Relaxed structures: UAs

The crystal structure of UAs was changed from Pm-3m to rocksalt, NiAs type or wurtzite. The composition was held, and the atoms and the lattice relaxed within each structure's symmetry.

UAs (P63/mmc), started as NiAs type, spin-polarized, relaxed in LDA:
{"group": "P6_3/mmc", "cell": {"a": 4.192, "c": 5.971}, "sites": [["As", "2c", "1/3", "2/3", 0.25], ["U", "2a", 0, 0, 0]]}
